Relaxed structures from a DFT study of interstitial O in AlAs (F-43m)

They can include metastable forms, forms that only their symmetry keeps from distorting, and reference structures, such as a clean host or a free molecule. Many lattices were held, and may come from another functional.

A supercell with the defect (32 Al, 32 As and 1 O atoms, charge -2), relaxed in r2SCAN:
65
Lattice="0 11.3537 0 -11.3537 0 0 0 0 11.3537" pbc="T T T"
Al -2.889 2.856 0.019
Al -5.721 5.639 0.042
Al -0.019 5.726 0.019
Al -8.505 8.472 0.02
Al -2.802 8.558 0.042
Al -5.634 11.342 0.019
As -7.199 4.162 1.327
As -1.326 10.034 1.327
As -1.427 4.263 1.428
As -4.263 7.098 1.415
As -7.098 9.934 1.428
As -4.262 1.421 1.46
As -9.939 7.098 1.46
As -9.94 1.421 1.572
Al -5.721 2.878 2.803
Al -8.482 5.64 2.803
Al -0.041 8.558 2.803
Al -2.802 11.32 2.803
Al -0.019 2.856 2.89
Al -2.851 5.689 2.852
Al -5.672 8.51 2.852
Al -8.505 11.342 2.89
As -7.066 1.422 4.264
As -1.459 1.421 4.264
As -4.263 4.249 4.263
As -9.939 4.295 4.263
As -7.111 7.098 4.263
As -1.414 7.098 4.264
As -9.939 9.902 4.264
As -4.263 9.947 4.263
Al -8.505 2.856 5.635
Al -0.019 11.342 5.636
Al -2.802 2.878 5.722
Al -0.041 5.64 5.722
Al -5.672 5.689 5.673
Al -2.851 8.51 5.673
Al -8.483 8.558 5.722
Al -5.721 11.32 5.722
As -9.939 1.421 6.955
As -4.262 1.421 7.067
As -7.098 4.263 7.099
As -9.939 7.098 7.067
As -4.263 7.098 7.112
As -1.427 9.934 7.099
As -1.326 4.162 7.2
As -7.199 10.034 7.2
Al -5.635 2.856 8.506
Al -2.802 5.64 8.483
Al -8.505 5.726 8.506
Al -0.019 8.472 8.506
Al -5.721 8.558 8.484
Al -2.889 11.342 8.506
Al -8.798 0.281 8.799
Al -11.079 2.562 8.799
O -9.939 1.421 9.94
As -6.954 1.421 9.94
As -1.571 1.421 9.941
As -4.263 4.295 9.94
As -9.939 4.407 9.941
As -7.066 7.098 9.941
As -1.459 7.098 9.94
As -9.939 9.789 9.94
As -4.262 9.902 9.94
Al -11.08 0.281 11.081
Al -8.798 2.562 11.08

A supercell with the defect (108 Al, 108 As and 1 O atoms, charge -2), relaxed in r2SCAN:
217
Lattice="0 17.0306 0 -17.0306 0 0 0 0 17.0306" pbc="T T T"
Al -5.674 0.001 0.001
Al -8.52 2.839 0.001
Al -2.885 2.854 0.015
Al -11.407 5.625 0.041
Al -0.015 5.724 0.015
Al -14.194 8.512 0.001
Al -8.523 8.509 0.006
Al -11.349 11.349 -0.002
Al -5.671 11.362 0.006
Al 0 11.358 0.001
Al -14.179 14.147 0.015
Al -2.786 14.246 0.038
Al -11.309 17.017 0.015
As -12.883 4.149 1.313
As -1.309 15.723 1.309
As -9.925 1.427 1.443
As -4.269 1.413 1.442
As -7.098 4.261 1.424
As -1.42 4.258 1.42
As -15.606 7.107 1.443
As -9.95 7.083 1.414
As -4.261 7.099 1.423
As -12.772 9.935 1.424
As -7.097 9.936 1.421
As -1.423 9.936 1.423
As -15.619 12.763 1.442
As -9.934 12.772 1.423
As -4.244 12.788 1.413
As -12.775 15.613 1.42
As -7.097 15.61 1.423
As -15.612 1.42 1.571
Al -8.511 0.005 2.845
Al -5.683 2.836 2.845
Al -11.406 2.877 2.788
Al -14.155 5.626 2.788
Al -8.527 5.676 2.839
Al -2.836 5.675 2.837
Al -17.028 8.521 2.845
Al -11.356 8.506 2.839
Al -5.678 8.517 2.841
Al -14.197 11.35 2.845
Al -8.516 11.354 2.841
Al -2.838 11.366 2.838
Al -11.358 14.197 2.837
Al -5.667 14.195 2.838
Al -0.038 14.246 2.786
Al -2.786 16.994 2.787
Al -0.015 2.854 2.885
Al -14.179 17.018 2.885
As -9.949 4.251 4.247
As -12.782 7.083 4.246
As -1.412 12.788 4.245
As -4.244 15.621 4.245
As -12.752 1.427 4.27
As -7.097 1.42 4.269
As -1.442 1.413 4.27
As -15.606 4.281 4.27
As -4.261 4.261 4.262
As -7.1 7.096 4.259
As -1.423 7.099 4.261
As -15.613 9.935 4.269
As -9.937 9.933 4.259
As -4.258 9.939 4.258
As -12.772 12.772 4.262
As -7.094 12.775 4.258
As -15.619 15.591 4.27
As -9.934 15.61 4.262
Al -11.349 0.004 5.684
Al 0 0.001 5.674
Al -14.194 2.839 5.675
Al -8.523 2.843 5.672
Al -2.845 2.836 5.683
Al -17.028 5.683 5.683
Al -11.357 5.676 5.669
Al -5.679 5.679 5.679
Al -14.19 8.509 5.672
Al -8.517 8.515 5.678
Al -2.841 8.517 5.679
Al -11.354 11.354 5.679
Al -5.677 11.356 5.678
Al -0.006 11.362 5.671
Al -14.197 14.188 5.683
Al -8.516 14.192 5.679
Al -2.838 14.195 5.667
Al -5.671 17.027 5.671
As -15.613 1.42 7.098
As -9.926 1.42 7.098
As -4.269 1.42 7.098
As -12.772 4.26 7.098
As -7.098 4.259 7.098
As -1.423 4.261 7.098
As -15.613 7.107 7.098
As -9.937 7.096 7.096
As -4.258 7.096 7.1
As -12.774 9.935 7.098
As -7.098 9.935 7.098
As -1.421 9.936 7.098
As -15.613 12.764 7.098
As -9.937 12.774 7.1
As -4.258 12.775 7.095
As -12.772 15.61 7.098
As -7.097 15.612 7.098
As -1.423 15.61 7.097
Al -14.194 0.001 8.52
Al -2.845 0.005 8.511
Al -11.35 2.835 8.513
Al -5.672 2.843 8.524
Al -0.001 2.839 8.52
Al -14.198 5.683 8.512
Al -8.517 5.679 8.517
Al -2.839 5.676 8.527
Al -11.354 8.516 8.517
Al -5.678 8.515 8.518
Al -0.006 8.509 8.524
Al -14.19 11.361 8.524
Al -8.517 11.355 8.518
Al -2.841 11.354 8.516
Al -17.028 14.188 8.512
Al -11.356 14.194 8.527
Al -5.678 14.192 8.516
Al -8.523 17.027 8.524
As -12.753 1.412 9.926
As -7.098 1.42 9.926
As -1.443 1.427 9.925
As -15.62 4.28 9.926
As -9.935 4.26 9.935
As -4.246 4.251 9.95
As -12.773 7.098 9.935
As -7.095 7.096 9.938
As -1.414 7.083 9.95
As -15.613 9.935 9.926
As -9.937 9.937 9.937
As -4.258 9.933 9.937
As -12.782 12.786 9.95
As -7.1 12.774 9.937
As -1.423 12.772 9.934
As -15.606 15.59 9.925
As -9.95 15.619 9.95
As -4.261 15.61 9.934
Al -5.683 0.004 11.35
Al -14.18 2.853 11.31
Al -17.029 11.349 11.35
Al -0.015 17.017 11.309
Al -8.512 2.835 11.35
Al -2.788 2.877 11.406
Al -0.04 5.625 11.407
Al -11.359 5.674 11.36
Al -5.668 5.676 11.357
Al -14.198 8.521 11.35
Al -8.517 8.516 11.355
Al -2.839 8.506 11.357
Al -11.357 11.364 11.357
Al -5.679 11.354 11.354
Al -14.155 14.244 11.406
Al -8.527 14.194 11.357
Al -2.836 14.197 11.359
Al -11.407 16.992 11.408
As -15.613 1.419 12.624
As -9.926 1.412 12.753
As -4.27 1.427 12.752
As -12.777 4.256 12.777
As -7.098 4.26 12.773
As -15.62 7.107 12.753
As -9.935 7.098 12.773
As -4.246 7.083 12.782
As -12.772 9.935 12.773
As -7.098 9.935 12.775
As -1.423 9.935 12.772
As -15.606 12.762 12.752
As -9.949 12.786 12.782
As -4.261 12.772 12.773
As -7.098 15.61 12.772
As -1.42 15.613 12.776
As -1.313 4.149 12.884
As -12.883 15.719 12.884
Al -8.52 0.001 14.194
Al -5.675 2.839 14.194
Al -11.31 2.852 14.18
Al -2.788 5.626 14.155
Al -14.18 5.723 14.18
Al -8.512 5.683 14.198
Al -11.35 8.521 14.198
Al -5.672 8.509 14.19
Al -0.001 8.512 14.194
Al -2.845 11.35 14.197
Al -14.194 11.358 14.194
Al -8.523 11.361 14.19
Al -0.015 14.147 14.179
Al -11.406 14.244 14.156
Al -5.683 14.188 14.197
Al -2.885 17.018 14.179
Al -14.474 0.281 14.474
Al -16.751 2.559 14.474
O -15.612 1.42 15.612
As -12.624 1.419 15.613
As -7.098 1.42 15.613
As -1.571 1.42 15.613
As -9.926 4.28 15.62
As -4.27 4.281 15.606
As -15.613 4.409 15.614
As -12.753 7.107 15.621
As -7.098 7.107 15.613
As -1.443 7.107 15.606
As -15.613 9.935 15.613
As -9.926 9.935 15.614
As -4.269 9.935 15.613
As -12.752 12.762 15.606
As -7.097 12.764 15.613
As -1.442 12.763 15.619
As -15.612 15.461 15.612
As -9.925 15.59 15.606
As -4.269 15.591 15.62
Al -16.749 0.283 16.749
Al -14.473 2.559 16.751
Al -5.683 5.683 17.029
Al -2.845 8.521 17.028
Al -8.511 14.188 17.029

A supercell with the defect (32 Al, 32 As and 1 O atoms, charge -2), relaxed in HSE06 with r2SCAN's correction to the forces for the k-mesh:
65
Lattice="0 11.3524 0 -11.3524 0 0 0 0 11.3524" pbc="T T T"
Al -2.889 2.856 0.02
Al -5.721 5.638 0.043
Al -0.019 5.726 0.02
Al -8.503 8.47 0.02
Al -2.801 8.558 0.043
Al -5.633 11.34 0.02
As -7.201 4.159 1.325
As -1.324 10.036 1.325
As -1.427 4.263 1.428
As -4.262 7.098 1.414
As -7.097 9.933 1.428
As -4.262 1.421 1.46
As -9.938 7.097 1.46
As -9.938 1.421 1.571
Al -5.721 2.879 2.802
Al -8.48 5.638 2.802
Al -0.042 8.558 2.802
Al -2.801 11.318 2.802
Al -0.019 2.856 2.89
Al -2.851 5.688 2.852
Al -5.671 8.509 2.852
Al -8.503 11.341 2.89
As -7.065 1.421 4.263
As -1.46 1.421 4.263
As -4.262 4.249 4.263
As -9.938 4.295 4.263
As -7.111 7.097 4.263
As -1.413 7.097 4.263
As -9.938 9.9 4.263
As -4.262 9.946 4.263
Al -8.503 2.856 5.634
Al -0.019 11.34 5.634
Al -2.801 2.879 5.722
Al -0.042 5.638 5.722
Al -5.671 5.688 5.672
Al -2.851 8.508 5.672
Al -8.48 8.558 5.722
Al -5.721 11.317 5.722
As -9.938 1.421 6.955
As -4.262 1.421 7.066
As -7.097 4.263 7.098
As -9.938 7.097 7.066
As -4.262 7.097 7.112
As -1.427 9.932 7.098
As -1.324 4.159 7.202
As -7.2 10.035 7.201
Al -5.633 2.856 8.504
Al -2.801 5.638 8.481
Al -8.503 5.726 8.504
Al -0.019 8.47 8.504
Al -5.721 8.558 8.481
Al -2.889 11.341 8.504
Al -8.796 0.281 8.797
Al -11.078 2.563 8.798
O -9.938 1.421 9.939
As -6.954 1.421 9.939
As -1.57 1.421 9.939
As -4.262 4.295 9.939
As -9.938 4.405 9.939
As -7.065 7.097 9.939
As -1.46 7.097 9.939
As -9.938 9.789 9.939
As -4.262 9.9 9.939
Al -11.079 0.28 11.08
Al -8.796 2.563 11.079

A supercell with the defect (32 Al, 32 As and 1 O atoms, charge -2), relaxed in PBEsol with r2SCAN's correction to the forces for the k-mesh:
65
Lattice="0 11.3638 0 -11.3638 0 0 0 0 11.3638" pbc="T T T"
Al -2.896 2.861 0.021
Al -5.73 5.64 0.049
Al -0.021 5.736 0.021
Al -8.51 8.475 0.022
Al -2.8 8.571 0.046
Al -5.635 11.35 0.021
As -7.223 4.148 1.315
As -1.308 10.064 1.309
As -1.428 4.267 1.429
As -4.266 7.106 1.413
As -7.104 9.943 1.429
As -4.267 1.423 1.466
As -9.948 7.104 1.466
As -9.948 1.423 1.578
Al -5.729 2.885 2.803
Al -8.486 5.642 2.803
Al -0.045 8.571 2.801
Al -2.8 11.326 2.801
Al -0.021 2.861 2.897
Al -2.854 5.695 2.855
Al -5.676 8.517 2.855
Al -8.51 11.351 2.897
As -7.067 1.422 4.268
As -1.465 1.423 4.268
As -9.949 4.304 4.268
As -4.266 4.252 4.267
As -7.119 7.105 4.267
As -1.413 7.105 4.266
As -9.948 9.905 4.267
As -4.266 9.959 4.266
Al -8.511 2.861 5.636
Al -0.02 11.35 5.636
Al -2.802 2.885 5.73
Al -0.048 5.641 5.731
Al -5.677 5.694 5.677
Al -2.854 8.517 5.676
Al -8.486 8.568 5.73
Al -5.73 11.323 5.731
As -9.949 1.422 6.958
As -4.267 1.422 7.068
As -7.104 4.267 7.105
As -9.949 7.104 7.068
As -4.266 7.105 7.12
As -1.428 9.942 7.105
As -1.314 4.148 7.224
As -7.222 10.056 7.223
Al -5.636 2.861 8.511
Al -2.802 5.642 8.487
Al -8.51 5.735 8.511
Al -0.021 8.474 8.511
Al -5.729 8.568 8.487
Al -2.896 11.35 8.511
Al -8.801 0.277 8.802
Al -11.093 2.569 8.803
O -9.947 1.423 9.948
As -6.956 1.422 9.949
As -1.577 1.423 9.949
As -4.267 4.304 9.95
As -9.948 4.415 9.95
As -7.067 7.104 9.95
As -1.466 7.104 9.949
As -9.948 9.794 9.949
As -4.266 9.905 9.949
Al -11.091 0.28 11.093
Al -8.802 2.569 11.094
